Relaxed structures from a DFT study of Ga on Ge's site in GeSi (F-43m); ordered model

They can include metastable forms, forms that only their symmetry keeps from distorting, and reference structures, such as a clean host or a free molecule. Many lattices were held, and may come from another functional.

A supercell with the defect (1 Ga, 31 Ge and 32 Si atoms, charge -1), relaxed in r2SCAN:
64
Lattice="0 11.1066 0 -11.1066 0 0 0 0 11.1066" pbc="T T T"
Ge -5.553 0 0
Ga 0.001 0 -0.001
Ge -8.333 2.774 0.017
Ge -5.553 5.554 0
Ge 0 5.554 0
Ge -2.773 8.334 0.017
Si -9.733 1.374 1.375
Si -4.157 1.387 1.388
Si -6.94 4.167 1.384
Si -1.388 4.156 1.388
Si -9.72 6.95 1.388
Si -4.168 6.939 1.384
Si -6.951 9.719 1.388
Si -1.375 9.732 1.375
Ge -8.333 0.018 2.773
Ge -11.089 2.774 2.773
Ge -5.552 2.775 2.774
Ge -8.332 5.554 2.774
Ge -2.774 5.553 2.774
Ge -5.553 8.333 2.774
Ge -0.017 8.334 2.773
Ge -2.773 11.09 2.773
Si -6.94 1.383 4.167
Si -1.388 1.387 4.157
Si -9.723 4.167 4.167
Si -4.164 4.163 4.164
Si -6.944 6.943 4.164
Si -1.384 6.939 4.167
Si -9.72 9.719 4.157
Si -4.167 9.722 4.167
Ge -5.553 0 5.553
Ge 0 0 5.553
Ge -8.332 2.775 5.553
Ge -2.774 2.775 5.552
Ge -5.553 5.554 5.553
Ge 0 5.554 5.553
Ge -8.332 8.333 5.552
Ge -2.774 8.333 5.553
Si -4.168 1.383 6.94
Si -6.944 4.163 6.944
Si -1.384 4.167 6.94
Si -9.723 6.939 6.94
Si -4.164 6.943 6.944
Si -6.94 9.722 6.94
Si -9.72 1.387 6.951
Si -1.388 9.719 6.951
Ge -2.773 0.018 8.333
Ge -5.553 2.775 8.332
Ge -0.017 2.774 8.333
Ge -8.332 5.553 8.332
Ge -2.774 5.554 8.332
Ge -11.089 8.334 8.333
Ge -5.552 8.333 8.332
Ge -8.333 11.09 8.333
Si -6.951 1.387 9.72
Si -1.375 1.374 9.732
Si -9.72 4.156 9.72
Si -4.167 4.167 9.723
Si -6.94 6.939 9.723
Si -1.388 6.95 9.72
Si -9.732 9.731 9.732
Si -4.157 9.719 9.72
Ge -2.773 2.774 11.089
Ge -8.333 8.334 11.089

A supercell with the defect (1 Ga, 107 Ge and 108 Si atoms, charge -1), relaxed in r2SCAN:
216
Lattice="0 16.6599 0 -16.6599 0 0 0 0 16.6599" pbc="T T T"
Ge -11.113 0 0
Ge -5.546 0.001 -0.001
Ge -13.887 2.773 0.019
Ge -8.33 2.776 0
Ge 0 5.547 0
Ge -11.103 5.556 0.002
Ge -5.556 5.557 -0.002
Ge -13.884 8.33 0
Ge -8.329 8.33 0
Ge -2.775 8.331 0
Ge -11.103 11.103 -0.002
Ge -5.555 11.104 0.001
Ge 0.001 11.114 -0.001
Ge -8.329 13.885 0
Ge -2.772 13.888 0.016
Si -15.285 1.375 1.378
Si -9.721 1.387 1.388
Si -4.154 1.388 1.388
Si -12.492 4.168 1.384
Si -6.941 4.164 1.389
Si -1.388 4.153 1.388
Si -15.273 6.939 1.388
Si -9.717 6.943 1.388
Si -4.164 6.941 1.389
Si -12.496 9.719 1.389
Si -6.943 9.717 1.388
Si -1.387 9.721 1.387
Si -15.272 12.506 1.387
Si -9.719 12.496 1.389
Si -4.167 12.493 1.382
Si -12.507 15.272 1.388
Si -6.939 15.273 1.387
Si -1.374 15.286 1.374
Ge -13.884 0.018 2.774
Ge -8.329 0 2.775
Ge -16.642 2.776 2.774
Ge -11.108 2.777 2.777
Ge -5.549 2.773 2.772
Ge -2.773 5.55 2.773
Ge -13.883 5.552 2.777
Ge -8.329 5.553 2.776
Ge -11.107 8.33 2.776
Ge -5.552 8.331 2.776
Ge 0 8.331 2.775
Ge -13.887 11.111 2.772
Ge -8.329 11.108 2.776
Ge -2.776 11.11 2.776
Ge -11.11 13.888 2.772
Ge -5.55 13.884 2.776
Ge -0.016 13.888 2.772
Ge -2.772 16.644 2.772
Si -12.492 1.383 4.169
Si -6.941 1.389 4.165
Si -1.387 1.388 4.153
Si -15.277 4.168 4.169
Si -9.719 4.164 4.165
Si -4.164 4.163 4.164
Si -12.496 6.941 4.165
Si -6.941 6.941 4.165
Si -1.389 6.941 4.164
Si -15.271 9.719 4.164
Si -9.719 9.719 4.165
Si -4.164 9.719 4.164
Si -12.497 12.496 4.164
Si -6.941 12.496 4.164
Si -1.382 12.493 4.167
Si -15.272 15.272 4.153
Si -9.719 15.271 4.164
Si -4.167 15.277 4.167
Ge 0.001 0.001 5.546
Ge -2.772 2.773 5.549
Ge -13.887 13.888 5.549
Ge -2.776 13.884 5.55
Ge -11.103 0.002 5.556
Ge -5.555 -0.001 5.555
Ge -13.883 2.777 5.551
Ge -8.329 2.777 5.553
Ge -11.107 5.553 5.553
Ge -5.552 5.553 5.552
Ge 0.002 5.557 5.556
Ge -13.883 8.331 5.553
Ge -8.33 8.33 5.553
Ge -2.776 8.331 5.552
Ge -11.107 11.108 5.552
Ge -5.552 11.108 5.552
Ge -0.001 11.104 5.555
Ge -8.329 13.884 5.552
Si -15.273 1.387 6.94
Si -9.717 1.388 6.944
Si -4.164 1.388 6.941
Si -12.496 4.164 6.942
Si -6.941 4.164 6.942
Si -1.389 4.164 6.941
Si -15.272 6.943 6.944
Si -9.719 6.941 6.942
Si -4.165 6.941 6.941
Si -12.495 9.718 6.941
Si -6.941 9.719 6.941
Si -1.388 9.717 6.943
Si -15.271 12.495 6.941
Si -9.719 12.495 6.941
Si -4.164 12.496 6.941
Si -12.496 15.271 6.941
Si -6.943 15.272 6.943
Si -1.387 15.273 6.939
Ge -13.884 0 8.33
Ge -8.329 0 8.329
Ge -2.775 0 8.329
Ge -11.107 2.776 8.331
Ge -5.553 2.777 8.329
Ge 0 2.776 8.33
Ge -13.884 5.552 8.331
Ge -8.33 5.553 8.33
Ge -2.776 5.553 8.329
Ge -11.107 8.33 8.33
Ge -5.553 8.33 8.33
Ge 0 8.33 8.33
Ge -13.883 11.107 8.329
Ge -8.33 11.107 8.33
Ge -2.776 11.108 8.329
Ge -11.107 13.884 8.329
Ge -5.552 13.884 8.329
Ge 0 13.885 8.329
Si -12.497 1.388 9.721
Si -6.944 1.388 9.717
Si -1.388 1.387 9.721
Si -15.272 4.163 9.721
Si -9.72 4.164 9.72
Si -4.164 4.164 9.719
Si -12.496 6.94 9.72
Si -6.942 6.941 9.719
Si -1.388 6.943 9.717
Si -15.272 9.716 9.717
Si -9.719 9.718 9.719
Si -4.165 9.719 9.719
Si -12.496 12.495 9.719
Si -6.941 12.495 9.719
Si -1.389 12.495 9.719
Si -15.273 15.272 9.721
Si -9.717 15.272 9.717
Si -4.164 15.271 9.719
Ge -5.556 0.002 11.103
Ge 0 0 11.113
Ge -13.888 2.771 11.112
Ge -8.331 2.776 11.107
Ge -2.777 2.777 11.108
Ge -11.109 5.551 11.109
Ge -5.553 5.553 11.107
Ge -0.002 5.556 11.103
Ge -13.884 8.329 11.107
Ge -8.33 8.33 11.107
Ge -2.776 8.33 11.107
Ge -11.107 11.107 11.107
Ge -5.552 11.108 11.107
Ge 0.002 11.103 11.103
Ge -13.883 13.883 11.108
Ge -8.329 13.884 11.107
Ge -2.773 13.887 11.11
Ge -11.103 16.658 11.103
Si -15.274 1.386 12.509
Si -9.721 1.388 12.497
Si -4.169 1.383 12.492
Si -12.498 4.162 12.498
Si -6.942 4.164 12.496
Si -1.384 4.168 12.492
Si -15.272 6.939 12.497
Si -9.72 6.94 12.496
Si -4.164 6.941 12.496
Si -12.496 9.718 12.496
Si -6.941 9.718 12.495
Si -1.389 9.719 12.496
Si -15.277 12.491 12.491
Si -9.719 12.495 12.496
Si -4.164 12.496 12.497
Si -12.492 15.276 12.492
Si -6.941 15.271 12.496
Si -1.388 15.272 12.506
Ge -8.33 0 13.884
Ge -2.774 0.018 13.884
Ge -11.112 2.771 13.888
Ge -5.551 2.777 13.883
Ge -0.019 2.773 13.887
Ge -13.888 5.548 13.888
Ge -8.331 5.552 13.884
Ge -2.777 5.552 13.883
Ge -11.107 8.329 13.884
Ge -5.553 8.33 13.883
Ge 0 8.33 13.884
Ge -13.883 11.109 13.883
Ge -8.329 11.107 13.883
Ge -2.772 11.111 13.887
Ge -16.642 13.886 13.884
Ge -11.108 13.883 13.883
Ge -5.549 13.888 13.887
Ge -13.887 16.641 13.887
Si -12.509 1.386 15.274
Si -6.94 1.387 15.273
Si -1.378 1.375 15.285
Si -15.274 4.151 15.274
Si -9.721 4.163 15.272
Si -4.169 4.168 15.277
Si -12.497 6.939 15.272
Si -6.944 6.943 15.272
Si -1.388 6.939 15.273
Si -15.273 9.72 15.273
Si -9.717 9.716 15.272
Si -4.164 9.719 15.271
Si -12.491 12.491 15.277
Si -6.941 12.495 15.271
Si -1.387 12.506 15.272
Si -15.285 15.282 15.285
Si -9.721 15.272 15.273
Si -4.153 15.273 15.272
Ge -2.774 2.775 16.642
Ge -13.884 13.886 16.642
Ga -16.657 0.003 16.657

A supercell with the defect (1 Ga, 31 Ge and 32 Si atoms, charge -1), relaxed in HSE06 with r2SCAN's correction to the forces for the k-mesh:
64
Lattice="0 11.0927 0 -11.0927 0 0 0 0 11.0927" pbc="T T T"
Ge -5.546 0.001 -0.001
Ga 0 0 0
Ge -8.321 2.772 0.016
Ge -5.546 5.547 -0.001
Ge 0.001 5.547 -0.001
Ge -2.771 8.322 0.017
Si -9.717 1.376 1.377
Si -4.152 1.385 1.386
Si -6.931 4.162 1.383
Si -1.386 4.151 1.386
Si -9.708 6.941 1.386
Si -4.164 6.929 1.383
Si -6.942 9.707 1.386
Si -1.379 9.714 1.379
Ge -8.321 0.018 2.77
Ge -11.075 2.772 2.77
Ge -5.545 2.771 2.77
Ge -8.321 5.548 2.77
Ge -2.77 5.546 2.77
Ge -5.547 8.323 2.77
Ge -0.017 8.322 2.771
Ge -2.771 11.076 2.771
Si -6.931 1.381 4.163
Si -1.386 1.385 4.152
Si -9.711 4.162 4.163
Si -4.159 4.157 4.159
Si -6.936 6.934 4.159
Si -1.383 6.929 4.164
Si -9.708 9.707 4.152
Si -4.164 9.709 4.164
Ge -5.546 0.001 5.546
Ge 0.001 0.001 5.546
Ge -8.321 2.772 5.546
Ge -2.77 2.771 5.545
Ge -5.545 5.547 5.545
Ge 0.001 5.547 5.546
Ge -8.321 8.323 5.545
Ge -2.77 8.323 5.547
Si -9.708 1.385 6.942
Si -4.163 1.381 6.931
Si -6.935 4.158 6.935
Si -1.383 4.162 6.931
Si -9.711 6.93 6.931
Si -4.159 6.934 6.936
Si -6.931 9.71 6.931
Si -1.386 9.707 6.942
Ge -2.77 0.018 8.321
Ge -5.546 2.772 8.321
Ge -0.016 2.772 8.321
Ge -8.321 5.547 8.321
Ge -2.77 5.548 8.321
Ge -11.075 8.323 8.321
Ge -5.545 8.323 8.321
Ge -8.321 11.077 8.321
Si -6.942 1.385 9.708
Si -1.377 1.376 9.716
Si -9.708 4.151 9.708
Si -4.163 4.162 9.711
Si -6.931 6.93 9.711
Si -1.386 6.941 9.708
Si -9.716 9.715 9.716
Si -4.152 9.707 9.708
Ge -2.77 2.772 11.075
Ge -8.321 8.323 11.074

A supercell with the defect (1 Ga, 31 Ge and 32 Si atoms, charge -1), relaxed in PBEsol with r2SCAN's correction to the forces for the k-mesh:
64
Lattice="0 11.1205 0 -11.1205 0 0 0 0 11.1205" pbc="T T T"
Ge -5.559 0.001 -0.001
Ga 0.001 0 -0.001
Ge -8.344 2.776 0.018
Ge -5.56 5.561 -0.001
Ge 0.001 5.561 -0.001
Ge -2.775 8.345 0.018
Si -9.749 1.372 1.373
Si -4.161 1.389 1.39
Si -6.949 4.171 1.386
Si -1.389 4.161 1.389
Si -4.173 6.948 1.386
Si -9.732 6.959 1.389
Si -6.96 9.731 1.389
Si -1.373 9.748 1.373
Ge -8.344 0.019 2.775
Ge -11.102 2.776 2.775
Ge -5.559 2.778 2.777
Ge -8.343 5.561 2.777
Ge -2.777 5.56 2.777
Ge -5.56 8.344 2.777
Ge -0.017 8.345 2.775
Ge -2.775 11.103 2.775
Si -6.949 1.385 4.173
Si -1.39 1.389 4.161
Si -9.736 4.171 4.173
Si -4.169 4.168 4.169
Si -1.386 6.948 4.172
Si -6.953 6.952 4.169
Si -9.732 9.731 4.162
Si -4.172 9.735 4.172
Ge -5.56 0 5.56
Ge 0.001 0.001 5.559
Ge -8.343 2.778 5.56
Ge -2.777 2.778 5.559
Ge -5.56 5.561 5.56
Ge 0.001 5.561 5.56
Ge -8.343 8.344 5.559
Ge -2.777 8.344 5.56
Si -4.173 1.385 6.949
Si -1.386 4.171 6.949
Si -9.736 6.948 6.949
Si -6.949 9.735 6.949
Si -9.732 1.388 6.96
Si -6.953 4.168 6.953
Si -4.169 6.952 6.953
Si -1.389 9.731 6.96
Ge -2.775 0.019 8.344
Ge -5.56 2.778 8.343
Ge -0.018 2.776 8.344
Ge -8.343 5.56 8.343
Ge -2.777 5.561 8.343
Ge -11.102 8.346 8.344
Ge -5.559 8.344 8.343
Ge -8.344 11.103 8.344
Si -6.96 1.388 9.732
Si -1.373 1.372 9.749
Si -9.732 4.16 9.732
Si -4.173 4.171 9.736
Si -6.949 6.948 9.736
Si -1.39 6.959 9.732
Si -9.749 9.747 9.748
Si -4.162 9.731 9.732
Ge -2.775 2.776 11.102
Ge -8.344 8.346 11.102
